Relaxed structures from a DFT study of interstitial Co in HfO2 (P21/c)

They can include metastable forms and reference structures, such as a clean host or a free molecule. Learned potentials proposed many of the starting structures, and made any amorphous part.

A periodic cell (CoHf24O48, charge +1, atomic moments summing to 2 μB), relaxed in r2SCAN:
73
Lattice="5.9776 -5.1817 -5.2301 5.9776 5.1817 -5.2301 3.3847 0 10.4407" pbc="T T T"
O 8.475 0.862 -7.048
Hf 10.203 -0.224 -6.769
Hf 7.314 -2.799 -6.31
Hf 7.31 2.375 -6.328
O 9.036 -1.726 -6.038
O 10.843 1.248 -5.367
O 11.359 -1.265 -5.135
O 6.231 -1.25 -5.114
O 6.213 3.919 -5.14
O 8.038 -3.446 -4.416
O 8.037 1.718 -4.437
Hf 9.776 -2.392 -4.15
Hf 9.757 2.797 -4.166
Hf 6.88 0.21 -3.712
Hf 11.968 0.232 -3.748
O 8.62 -0.868 -3.429
O 10.421 1.319 -2.759
O 5.298 -3.849 -2.745
O 5.314 1.331 -2.735
O 10.968 -1.37 -2.522
O 5.801 -1.337 -2.509
O 5.785 3.838 -2.524
O 12.752 0.861 -1.856
O 7.593 -4.337 -1.811
O 2.502 0.859 -1.79
O 7.623 0.857 -1.819
Hf 9.321 -0.215 -1.56
Hf 14.476 -0.186 -1.551
Hf 4.226 -0.221 -1.533
Hf 6.44 -2.808 -1.111
Hf 6.442 2.37 -1.113
O 8.187 3.425 -0.861
O 3.053 -1.737 -0.824
O 8.175 -1.742 -0.823
O 10.024 1.251 -0.165
O 4.878 1.259 -0.107
O 5.353 -1.255 0.094
O 10.435 -1.262 0.128
O 7.148 -3.432 0.803
O 7.232 1.689 0.759
O 12.301 1.722 0.776
Hf 9.046 2.794 0.949
Hf 8.846 -2.367 1.116
Hf 0.892 0.213 1.513
Hf 5.966 0.189 1.517
Hf 11.144 0.215 1.52
O 7.781 4.35 1.718
O 2.612 -0.87 1.776
O 7.699 -0.853 1.81
O 12.834 -0.885 1.791
O 9.55 -3.835 2.511
O 4.384 1.307 2.521
O 9.548 1.344 2.461
Co 7.131 2.66 2.565
O 4.933 -1.348 2.689
O 10.029 -1.325 2.723
O 10.068 3.855 2.689
O 6.733 0.902 3.42
Hf 3.345 -0.222 3.662
Hf 8.487 -0.224 3.694
Hf 5.62 -2.817 4.088
Hf 5.413 2.37 4.291
O 7.318 -1.724 4.393
O 7.239 3.492 4.428
O 9.123 -3.928 5.095
O 9.105 1.263 5.082
O 3.927 1.216 5.163
O 4.564 -1.239 5.281
O 6.298 1.723 6.05
Hf 8.042 -2.375 6.298
Hf 8.048 2.804 6.299
Hf 5.144 0.2 6.776
O 6.874 -0.867 7.019

A periodic cell (CoHf24O48, charge +1, atomic moments summing to 2 μB), relaxed in r2SCAN:
73
Lattice="5.9776 -5.1817 -5.2301 5.9776 5.1817 -5.2301 3.3847 0 10.4407" pbc="T T T"
O 8.486 0.867 -6.996
Hf 10.23 -0.322 -6.738
Hf 7.33 -2.817 -6.326
Hf 7.232 2.393 -6.26
O 9.04 -1.748 -6.01
O 10.818 1.292 -5.416
O 6.262 -1.237 -5.136
O 11.35 -1.246 -5.105
O 6.207 3.92 -5.083
O 8.064 -3.476 -4.421
O 8.058 1.728 -4.414
Hf 9.781 -2.387 -4.119
Hf 9.774 2.833 -4.091
Hf 6.906 0.213 -3.697
Hf 12.01 0.21 -3.697
O 8.606 -0.881 -3.41
O 5.307 -3.877 -2.77
O 5.319 1.313 -2.719
O 10.433 1.333 -2.743
O 5.805 -1.353 -2.491
O 10.924 -1.337 -2.496
O 5.81 3.816 -2.485
Co 3.879 -2.841 -1.857
O 7.628 -4.316 -1.808
O 2.545 0.9 -1.829
O 7.64 0.864 -1.807
O 12.742 0.876 -1.824
Hf 9.365 -0.215 -1.529
Hf 14.443 -0.218 -1.532
Hf 4.265 -0.143 -1.511
Hf 6.525 -2.796 -1.067
Hf 6.49 2.366 -1.074
O 8.2 -1.713 -0.792
O 8.182 3.464 -0.788
O 2.945 -1.583 -0.708
O 4.903 1.283 -0.098
O 10.002 1.254 -0.119
O 10.5 -1.26 0.117
O 5.35 -1.243 0.13
O 7.189 -3.457 0.81
O 7.213 1.716 0.808
O 12.342 1.679 0.764
Hf 8.935 -2.378 1.097
Hf 8.921 2.808 1.095
Hf 0.924 0.205 1.533
Hf 6.033 0.22 1.534
Hf 11.134 0.207 1.503
O 7.745 -0.876 1.801
O 12.834 -0.905 1.831
O 7.731 4.307 1.812
O 2.613 -0.88 1.852
O 9.575 -3.858 2.486
O 4.451 1.325 2.507
O 9.578 1.33 2.495
O 4.933 -1.334 2.744
O 10.064 -1.338 2.714
O 10.029 3.846 2.742
O 6.778 0.88 3.404
Hf 3.378 -0.213 3.724
Hf 8.492 -0.208 3.672
Hf 5.581 -2.812 4.138
Hf 5.591 2.364 4.139
O 7.297 -1.7 4.396
O 7.299 3.461 4.433
O 9.154 -3.927 5.074
O 4.019 1.255 5.118
O 9.11 1.254 5.115
O 4.516 -1.268 5.356
O 6.344 1.676 6.016
Hf 8.096 -2.376 6.193
Hf 8.031 2.791 6.316
Hf 5.161 0.196 6.759
O 6.847 -0.968 7.091

A periodic cell (CoHf24O48, atomic moments summing to 1.1 μB), relaxed in r2SCAN:
73
Lattice="5.9776 -5.1817 -5.2301 5.9776 5.1817 -5.2301 3.3847 0 10.4407" pbc="T T T"
O 8.441 0.805 -7.018
Hf 10.183 -0.215 -6.755
Hf 7.304 -2.81 -6.319
Hf 7.323 2.352 -6.339
O 9.03 -1.754 -6.063
O 10.831 1.24 -5.345
O 6.295 3.892 -5.173
O 11.329 -1.26 -5.129
O 6.228 -1.244 -5.123
O 8.024 -3.449 -4.43
O 8.049 1.719 -4.429
Hf 9.754 -2.383 -4.156
Hf 9.768 2.799 -4.156
Hf 6.871 0.221 -3.711
Hf 11.973 0.199 -3.712
O 8.594 -0.869 -3.439
O 5.284 -3.841 -2.724
O 10.432 1.318 -2.731
O 5.309 1.351 -2.737
O 5.791 -1.333 -2.505
O 10.907 -1.332 -2.509
O 5.783 3.859 -2.534
O 7.601 -4.319 -1.835
O 2.477 0.843 -1.803
O 7.606 0.861 -1.819
O 12.808 0.904 -1.831
Hf 4.214 -0.209 -1.534
Hf 9.315 -0.229 -1.536
Hf 6.42 -2.819 -1.104
Hf 6.432 2.371 -1.106
O 3.082 -1.764 -0.852
O 8.149 3.45 -0.85
O 8.122 -1.734 -0.832
O 4.857 1.254 -0.131
O 9.922 1.258 -0.133
O 5.356 -1.259 0.107
O 10.379 -1.301 0.102
Co 13.042 0.32 0.143
O 7.163 -3.485 0.781
O 7.165 1.72 0.783
O 12.175 1.906 0.93
Hf 8.913 2.781 1.035
Hf 8.861 -2.394 1.064
Hf 0.881 0.203 1.507
Hf 5.999 0.214 1.51
Hf 11.02 0.168 1.521
O 2.616 -0.862 1.768
O 7.71 -0.873 1.795
O 12.827 -0.87 1.79
O 7.734 4.29 1.76
O 9.576 -3.864 2.449
O 4.427 1.336 2.474
O 9.483 1.338 2.501
O 10.116 3.8 2.639
O 10.003 -1.36 2.719
O 4.916 -1.348 2.709
O 6.724 0.863 3.419
Hf 8.586 4.936 3.551
Hf 3.346 -0.217 3.673
Hf 8.447 -0.216 3.693
Hf 5.56 -2.804 4.149
Hf 5.563 2.387 4.128
O 7.286 -1.733 4.415
O 7.284 3.495 4.395
O 9.094 -3.938 5.095
O 4.003 1.252 5.08
O 9.108 1.257 5.099
O 4.483 -1.239 5.287
O 6.317 1.764 6.016
Hf 8.04 -2.341 6.316
Hf 8.072 2.815 6.264
Hf 5.177 0.224 6.694
O 6.917 -0.779 6.984

A periodic cell (CoHf48O96, charge +3, atomic moments summing to 2 μB), relaxed in r2SCAN:
145
Lattice="-4.249 10.3634 -5.2171 -4.249 -10.3634 -5.2171 -6.8419 0 10.4537" pbc="T T T"
Hf -7.876 0.225 -8.755
O -8.726 -1.314 -7.684
O -6.856 -4.296 -7.034
O -6.896 0.881 -7.041
Hf -10.332 -0.213 -6.676
Hf -8.028 -2.803 -6.292
Hf -8.048 2.419 -6.269
O -6.305 -1.703 -6.089
O -6.317 3.47 -6.013
O -4.51 -9.081 -5.283
O -4.487 -3.929 -5.337
O -9.597 1.257 -5.309
O -4.49 1.26 -5.343
O -4.484 6.45 -5.333
O -9.123 -1.256 -5.114
O -7.287 -3.445 -4.42
O -7.266 1.74 -4.417
O -7.298 6.906 -4.403
Hf -10.671 -2.419 -4.154
Hf -5.629 -7.525 -4.131
Hf -5.553 -2.38 -4.147
Hf -5.553 2.829 -4.123
Hf -5.617 7.978 -4.123
Hf -8.47 -4.965 -3.691
Hf -3.357 -4.962 -3.685
Hf -8.388 0.214 -3.747
Hf -3.35 0.219 -3.689
Hf -8.469 5.391 -3.68
Hf -3.347 5.407 -3.694
O -6.755 -6.029 -3.408
O -11.825 -0.882 -3.38
O -6.697 -0.852 -3.447
O -6.746 4.316 -3.408
O -5.031 -8.975 -2.66
O -10.035 -3.859 -2.707
O -4.92 -3.842 -2.725
O -9.994 1.315 -2.738
O -4.912 1.345 -2.721
O -4.916 6.535 -2.721
O -4.436 -6.505 -2.497
O -9.439 -1.39 -2.548
O -4.417 -1.334 -2.494
O -9.556 3.83 -2.482
O -4.427 3.866 -2.493
O -7.718 -4.335 -1.797
O -2.603 -4.309 -1.81
O -7.733 0.841 -1.802
O -2.601 0.886 -1.799
O -7.726 6.049 -1.797
Hf -10.843 -0.227 -1.671
O -12.8 0.806 -1.648
Hf -6.002 -5.398 -1.513
Hf -5.989 -0.219 -1.52
Hf -6.003 4.973 -1.525
Hf -8.843 -2.838 -1.073
Hf -3.789 -2.806 -1.089
Hf -8.856 2.387 -1.08
Hf -3.802 2.381 -1.082
Hf -8.918 7.536 -1.081
O -7.186 -6.916 -0.783
O -7.154 -1.735 -0.807
O -2.046 -1.728 -0.798
O -12.321 -1.579 -0.766
O -7.175 3.457 -0.802
O -2.079 3.477 -0.801
O -7.206 8.627 -0.787
O -10.475 -3.911 -0.095
O -5.346 -3.928 -0.11
O -10.511 1.211 -0.112
O -5.367 1.256 -0.11
O -10.472 6.427 -0.094
O -5.352 6.44 -0.11
Co -12.768 0.009 0.02
O -9.984 -6.433 0.133
O -4.87 -6.44 0.123
O -9.957 -1.283 0.077
O -4.857 -1.255 0.124
O -9.986 3.915 0.13
O -4.879 3.928 0.123
O -8.143 -3.477 0.813
O -13.242 -3.431 0.805
O -13.241 1.589 0.803
O -8.182 1.729 0.81
O -3.069 1.735 0.819
O -8.153 6.895 0.808
O -8.165 -8.66 0.884
Hf -6.444 -7.559 1.087
Hf -11.474 -2.47 1.112
Hf -6.421 -2.38 1.095
Hf -11.492 2.846 1.114
Hf -6.436 2.807 1.102
Hf -9.303 -4.98 1.541
Hf -9.313 0.205 1.534
Hf -4.235 0.22 1.533
Hf -9.318 5.412 1.539
O -12.757 -0.798 1.68
O -7.616 -6.067 1.831
O -7.622 -0.885 1.812
O -2.492 -0.841 1.816
O -12.749 4.256 1.827
O -7.62 4.31 1.824
O -10.883 -3.86 2.513
O -5.795 -3.864 2.507
O -10.913 1.337 2.496
O -5.808 1.335 2.506
O -10.906 6.513 2.517
O -10.429 -6.502 2.736
O -10.477 -1.343 2.709
O -5.312 -1.344 2.735
O -5.304 3.842 2.738
O -10.407 3.855 2.734
O -10.4 9.03 2.758
O -8.589 -4.322 3.435
O -8.604 0.857 3.419
O -8.563 6.112 3.424
O -3.526 0.854 3.459
Hf -12.009 -5.383 3.709
Hf -6.875 -5.405 3.708
Hf -11.97 -0.168 3.724
Hf -6.873 -0.217 3.703
Hf -11.995 4.955 3.712
Hf -6.865 4.964 3.698
Hf -9.837 -7.892 4.137
Hf -9.75 2.38 4.15
Hf -9.821 7.522 4.138
Hf -9.755 -2.809 4.158
Hf -4.67 2.381 4.16
O -8.071 -6.927 4.446
O -8.048 -1.722 4.43
O -8.043 3.464 4.426
O -6.223 1.246 5.133
O -10.839 -6.451 5.345
O -10.842 -1.244 5.335
O -10.841 3.939 5.345
O -5.733 -1.259 5.358
O -10.816 9.148 5.366
O -9.022 -3.463 6.041
O -9.017 1.723 6.037
Hf -7.315 -2.378 6.318
Hf -7.309 2.811 6.309
Hf -5.095 0.171 6.744
O -8.46 -0.856 7.049
O -8.475 4.325 7.032
O -6.587 1.345 7.758
Hf -7.753 -0.205 8.935

A periodic cell (CoHf48O96, charge +1, atomic moments summing to 2 μB), relaxed in r2SCAN:
145
Lattice="-4.249 10.3634 -5.2171 -4.249 -10.3634 -5.2171 -6.8419 0 10.4537" pbc="T T T"
Hf -7.764 0.22 -8.781
O -8.724 -1.325 -7.688
O -6.857 -4.304 -7.027
O -6.896 0.867 -6.985
Hf -10.303 -0.213 -6.701
Hf -8.029 -2.807 -6.295
Hf -8.047 2.404 -6.277
O -6.316 -1.717 -6.026
O -6.315 3.465 -6.02
O -4.518 -9.094 -5.3
O -4.488 -3.921 -5.339
O -9.602 1.257 -5.314
O -4.491 1.258 -5.338
O -4.49 6.44 -5.334
O -9.122 -1.257 -5.11
O -7.295 -3.457 -4.408
O -7.285 1.742 -4.403
O -7.298 6.906 -4.404
Hf -5.596 -7.537 -4.133
Hf -10.675 -2.404 -4.147
Hf -5.567 -2.378 -4.136
Hf -5.561 2.815 -4.129
Hf -5.593 7.984 -4.128
Hf -8.471 -4.969 -3.687
Hf -3.354 -4.958 -3.693
Hf -8.421 0.214 -3.723
Hf -3.351 0.217 -3.691
Hf -8.47 5.397 -3.681
Hf -3.349 5.403 -3.695
O -6.751 -6.038 -3.411
O -11.829 -0.869 -3.437
O -6.719 -0.858 -3.425
O -6.747 4.316 -3.412
O -4.994 -8.99 -2.674
O -10.038 -3.858 -2.714
O -4.922 -3.845 -2.724
O -10 1.325 -2.734
O -4.919 1.338 -2.722
O -4.919 6.522 -2.724
O -4.437 -6.506 -2.492
O -9.48 -1.375 -2.534
O -4.428 -1.334 -2.492
O -9.557 3.841 -2.48
O -4.435 3.853 -2.492
O -7.724 -4.326 -1.795
O -2.611 -4.309 -1.802
O -12.78 0.894 -1.81
O -7.731 0.853 -1.796
O -2.609 0.872 -1.798
O -7.729 6.047 -1.794
Hf -10.959 -0.221 -1.645
Hf -6.005 -5.395 -1.518
Hf -6.001 -0.219 -1.517
Hf -6.006 4.966 -1.524
Hf -8.879 -2.827 -1.073
Hf -3.787 -2.805 -1.084
Hf -8.884 2.379 -1.076
Hf -3.791 2.376 -1.08
Hf -8.913 7.548 -1.076
O -7.181 -6.906 -0.797
O -12.267 -1.728 -0.833
O -7.167 -1.734 -0.805
O -2.06 -1.724 -0.801
O -7.179 3.458 -0.801
O -2.075 3.471 -0.806
O -7.19 8.622 -0.803
O -10.468 -3.929 -0.098
O -5.352 -3.926 -0.11
O -10.489 1.245 -0.118
O -5.361 1.256 -0.111
O -10.474 6.433 -0.1
O -5.349 6.436 -0.117
Co -12.772 0.008 0.019
O -9.987 -6.441 0.134
O -4.877 -6.437 0.128
O -9.955 -1.27 0.094
O -4.866 -1.256 0.123
O -9.984 3.924 0.13
O -4.875 3.926 0.121
O -8.158 -8.647 0.821
O -13.259 -3.455 0.808
O -8.151 -3.471 0.818
O -8.167 1.724 0.812
O -3.059 1.734 0.817
O -8.159 6.898 0.814
O -13.302 1.736 0.871
Hf -6.446 -7.556 1.09
Hf -11.526 -2.405 1.095
Hf -6.435 -2.376 1.093
Hf -11.537 2.836 1.113
Hf -6.44 2.805 1.096
Hf -9.326 -4.972 1.54
Hf -9.329 0.21 1.526
Hf -4.226 0.219 1.529
Hf -9.327 5.4 1.536
O -7.618 -6.059 1.822
O -12.784 -0.893 1.842
O -7.617 -0.872 1.81
O -2.497 -0.852 1.808
O -12.726 4.317 1.821
O -7.615 4.309 1.814
O -5.791 -3.853 2.505
O -10.896 -3.846 2.502
O -10.92 1.331 2.495
O -5.798 1.334 2.504
O -10.9 6.519 2.512
O -10.421 -6.517 2.747
O -10.435 -1.334 2.719
O -5.308 -1.338 2.734
O -10.416 3.846 2.737
O -5.305 3.845 2.736
O -10.397 9.034 2.755
O -8.592 -4.318 3.433
O -8.601 0.862 3.42
O -3.507 0.859 3.437
O -8.59 6.05 3.429
Hf -11.991 -5.391 3.709
Hf -6.876 -5.403 3.708
Hf -11.985 -0.208 3.72
Hf -6.875 -0.216 3.704
Hf -11.99 4.965 3.714
Hf -6.872 4.959 3.705
Hf -9.761 -2.805 4.147
Hf -9.761 2.372 4.147
Hf -4.66 2.378 4.148
Hf -9.78 7.53 4.138
Hf -9.79 -7.958 4.154
O -8.057 -6.908 4.441
O -8.047 -1.722 4.426
O -8.044 3.454 4.427
O -6.223 1.25 5.125
O -10.849 -6.433 5.347
O -10.845 -1.25 5.342
O -10.843 3.931 5.35
O -5.735 -1.257 5.351
O -10.833 9.117 5.368
O -9.024 -3.453 6.039
O -9.021 1.723 6.04
Hf -7.307 -2.371 6.319
Hf -7.307 2.806 6.32
Hf -5.083 0.209 6.747
O -8.467 -0.861 7.046
O -8.475 4.318 7.034
O -6.632 1.335 7.747
Hf -7.739 -0.21 8.94

A periodic cell (CoHf48O96, charge -1), relaxed in r2SCAN:
145
Lattice="-4.249 10.3634 -5.2171 -4.249 -10.3634 -5.2171 -6.8419 0 10.4537" pbc="T T T"
Hf -7.644 0.204 -8.908
O -8.711 -1.34 -7.705
O -6.856 -4.305 -7.027
O -6.865 0.856 -7.017
Hf -10.264 -0.22 -6.732
Hf -8.039 -2.809 -6.301
Hf -8.031 2.361 -6.298
O -6.329 -1.716 -6
O -6.315 3.454 -6.023
O -4.497 -9.108 -5.351
O -4.499 -3.92 -5.338
O -9.606 1.246 -5.318
O -4.498 1.248 -5.304
O -4.504 6.43 -5.331
O -9.121 -1.26 -5.106
O -7.299 -3.468 -4.41
O -7.296 1.718 -4.403
O -7.297 6.901 -4.4
Hf -5.569 -7.558 -4.138
Hf -10.689 -2.369 -4.119
Hf -5.585 -2.373 -4.125
Hf -5.574 2.801 -4.127
Hf -5.579 7.984 -4.133
Hf -8.467 -4.982 -3.695
Hf -3.369 -4.953 -3.69
Hf -8.482 0.207 -3.675
Hf -3.358 0.215 -3.687
Hf -8.47 5.388 -3.687
Hf -3.337 5.417 -3.703
O -6.743 -6.066 -3.422
O -11.877 -0.871 -3.427
O -6.75 -0.866 -3.411
O -6.747 4.312 -3.414
O -4.951 -9.023 -2.711
O -10.036 -3.869 -2.735
O -4.93 -3.847 -2.723
O -10.037 1.329 -2.694
O -4.924 1.334 -2.712
O -4.921 6.512 -2.726
O -4.431 -6.52 -2.491
O -9.542 -1.357 -2.521
O -4.441 -1.336 -2.487
O -9.546 3.837 -2.478
O -4.439 3.843 -2.488
O -7.71 -4.352 -1.818
O -2.625 -4.308 -1.79
O -12.848 0.903 -1.834
O -7.727 0.856 -1.789
O -2.615 0.863 -1.799
O -7.726 6.042 -1.793
Hf -6.004 -5.416 -1.52
Hf -11.168 -0.254 -1.485
Hf -6.01 -0.224 -1.516
Hf -6.008 4.955 -1.521
Hf -8.884 -2.826 -1.109
Hf -3.797 -2.809 -1.076
Hf -8.909 2.351 -1.056
Hf -3.785 2.373 -1.081
Hf -8.904 7.552 -1.076
O -12.215 -1.914 -0.942
O -7.176 -6.918 -0.8
O -7.132 -1.77 -0.83
O -2.079 -1.723 -0.805
O -7.189 3.439 -0.814
O -2.067 3.464 -0.814
O -7.183 8.631 -0.804
O -10.438 -3.96 -0.121
O -5.343 -3.948 -0.111
O -5.354 1.247 -0.111
O -10.531 1.254 -0.062
O -10.473 6.436 -0.104
O -5.353 6.43 -0.12
O -9.975 -6.456 0.129
O -4.869 -6.455 0.127
O -9.789 -1.35 0.062
O -4.863 -1.26 0.127
O -9.968 3.935 0.127
O -4.883 3.912 0.118
O -8.154 -8.649 0.802
O -13.262 -3.462 0.796
O -8.119 -3.508 0.791
O -8.179 1.701 0.809
O -3.042 1.719 0.806
O -8.157 6.902 0.818
Co -11.982 0.349 0.882
O -13.345 1.843 0.886
Hf -11.497 -2.311 1.013
Hf -6.439 -7.57 1.102
Hf -6.444 -2.382 1.088
Hf -6.461 2.782 1.085
Hf -11.544 2.895 1.136
Hf -9.33 -4.96 1.525
Hf -9.396 0.166 1.546
Hf -4.222 0.213 1.528
Hf -9.323 5.401 1.538
O -7.614 -6.07 1.82
O -7.624 -0.908 1.82
O -2.502 -0.868 1.802
O -7.611 4.3 1.799
O -12.731 4.369 1.834
O -12.839 -0.997 1.887
O -5.782 -3.855 2.499
O -10.88 -3.834 2.492
O -5.794 1.323 2.495
O -10.902 6.526 2.509
O -10.886 1.416 2.592
O -10.413 -6.518 2.74
O -5.295 -1.344 2.732
O -5.304 3.831 2.728
O -10.414 9.03 2.736
O -10.402 -1.336 2.786
O -10.416 3.884 2.752
O -8.578 -4.315 3.422
O -8.591 0.861 3.436
O -3.484 0.859 3.419
O -8.611 5.986 3.427
Hf -11.98 -5.386 3.697
Hf -6.865 -5.401 3.697
Hf -11.979 -0.227 3.735
Hf -6.886 -0.228 3.69
Hf -11.993 4.975 3.727
Hf -6.866 4.954 3.7
Hf -9.768 -7.977 4.137
Hf -9.765 -2.821 4.142
Hf -4.653 2.366 4.139
Hf -9.758 7.53 4.135
Hf -9.757 2.377 4.165
O -8.042 -6.894 4.437
O -8.05 -1.731 4.43
O -8.031 3.445 4.421
O -6.22 1.247 5.106
O -10.856 -6.421 5.345
O -5.74 -1.265 5.336
O -10.863 9.091 5.338
O -10.855 -1.261 5.365
O -10.849 3.925 5.36
O -9.03 -3.456 6.045
O -9.022 1.72 6.049
Hf -7.304 -2.373 6.313
Hf -7.3 2.803 6.314
Hf -5.086 0.215 6.741
O -8.481 -0.872 7.037
O -8.472 4.312 7.032
O -6.666 1.335 7.716
Hf -7.732 -0.225 8.925

A periodic cell (CoHf48O96, atomic moments summing to 1.1 μB), relaxed in r2SCAN:
145
Lattice="-4.249 10.3634 -5.2171 -4.249 -10.3634 -5.2171 -6.8419 0 10.4537" pbc="T T T"
Hf -7.588 0.226 -8.919
O -8.685 -1.34 -7.71
O -6.862 -4.319 -7.022
O -6.858 0.87 -7.025
Hf -10.256 -0.227 -6.744
Hf -8.036 -2.812 -6.302
Hf -8.044 2.365 -6.301
O -6.319 -1.721 -6.03
O -6.332 3.454 -6.001
O -4.496 -9.108 -5.331
O -4.506 -3.929 -5.341
O -9.603 1.243 -5.339
O -4.5 1.26 -5.336
O -4.493 6.428 -5.341
O -9.129 -1.27 -5.101
O -7.296 -3.463 -4.41
O -7.304 1.712 -4.406
O -7.288 6.904 -4.41
Hf -5.587 -7.562 -4.129
Hf -10.704 -2.393 -4.13
Hf -5.577 -2.372 -4.142
Hf -5.585 2.797 -4.12
Hf -5.568 7.988 -4.135
Hf -8.473 -4.969 -3.688
Hf -3.452 -4.967 -3.653
Hf -8.469 0.194 -3.693
Hf -3.374 0.23 -3.693
Hf -8.46 5.389 -3.7
Hf -3.357 5.392 -3.691
O -6.754 -6.048 -3.412
O -11.865 -0.881 -3.411
O -6.744 -0.883 -3.418
O -6.741 4.316 -3.419
O -4.922 -9.033 -2.727
O -10.05 -3.86 -2.718
O -4.965 -3.838 -2.702
O -10.034 1.31 -2.73
O -4.933 1.328 -2.72
O -4.922 6.514 -2.726
O -4.471 -6.519 -2.483
O -9.555 -1.355 -2.487
O -4.433 -1.339 -2.494
O -9.523 3.814 -2.535
O -4.437 3.84 -2.487
O -7.746 -4.326 -1.788
O -2.634 -4.334 -1.788
O -12.841 0.844 -1.794
O -7.712 0.824 -1.809
O -2.624 0.87 -1.79
O -7.726 6.034 -1.799
Hf -6.03 -5.403 -1.506
Hf -11.116 -0.23 -1.516
Hf -6.003 -0.239 -1.518
Hf -6.003 4.955 -1.52
Hf -8.91 -2.818 -1.069
Hf -3.788 -2.809 -1.076
Hf -8.874 2.346 -1.102
Hf -3.795 2.372 -1.075
Hf -8.896 7.543 -1.075
O -12.258 3.387 -0.858
O -7.186 -6.918 -0.803
O -12.296 -1.738 -0.794
O -7.181 -1.744 -0.795
O -2.064 -1.728 -0.816
O -7.133 3.415 -0.828
O -2.075 3.453 -0.803
O -7.185 8.625 -0.812
O -10.475 -3.938 -0.102
O -5.356 -3.935 -0.105
O -10.449 1.23 -0.116
O -5.346 1.232 -0.11
O -5.358 6.428 -0.113
O -9.817 3.84 0.05
O -9.986 -6.444 0.134
O -4.873 -6.444 0.107
O -9.988 -1.274 0.13
O -4.871 -1.274 0.124
O -4.865 3.92 0.129
O -8.156 -8.645 0.813
O -13.276 -3.464 0.817
O -8.164 -3.472 0.83
O -13.254 1.707 0.799
O -8.127 1.677 0.797
O -3.049 1.718 0.817
O -8.175 6.886 0.802
Hf -11.504 2.84 1.046
Hf -6.427 -7.573 1.08
Hf -11.553 -2.385 1.1
Hf -6.442 -2.391 1.098
Hf -6.436 2.789 1.085
Hf -9.331 -4.98 1.549
Hf -9.329 0.21 1.528
Hf -4.218 0.205 1.528
Hf -9.352 5.342 1.521
O -7.607 -6.063 1.799
O -12.723 -0.876 1.816
O -7.613 -0.886 1.817
O -2.497 -0.874 1.799
O -7.616 4.273 1.817
O -12.856 4.195 1.877
O -10.895 -3.852 2.513
O -5.778 -3.865 2.502
O -10.882 1.338 2.498
O -5.783 1.322 2.501
O -10.953 6.529 2.479
O -10.416 -6.521 2.745
O -10.413 -1.343 2.741
O -5.301 -1.349 2.731
O -5.304 3.839 2.736
O -10.419 9.037 2.74
O -10.425 3.842 2.768
O -8.583 0.866 3.424
O -3.479 0.857 3.422
O -8.614 6.036 3.418
O -8.59 -4.337 3.473
Hf -11.988 -5.41 3.714
Hf -6.827 -5.448 3.675
Hf -11.982 -0.212 3.701
Hf -6.865 -0.213 3.69
Hf -12 4.938 3.748
Hf -6.882 4.955 3.7
Hf -9.758 -8.005 4.149
Hf -9.778 -2.801 4.14
Hf -9.766 2.363 4.148
Hf -4.656 2.369 4.139
Hf -9.761 7.549 4.145
O -8.05 -1.715 4.43
O -8.051 3.455 4.429
O -6.256 -3.927 5.103
O -6.225 1.259 5.111
O -10.852 -1.246 5.343
O -5.724 -1.238 5.337
O -10.846 9.107 5.349
O -10.86 -6.439 5.356
O -10.864 3.92 5.36
O -9.034 1.729 6.045
Co -7.723 -4.798 6.096
O -9.123 -3.342 6.12
Hf -7.305 -2.256 6.325
Hf -7.307 2.804 6.318
Hf -5.072 0.226 6.753
O -8.477 -0.804 7.042
O -8.478 4.312 7.038
O -6.649 1.336 7.729
Hf -7.742 -0.202 8.941
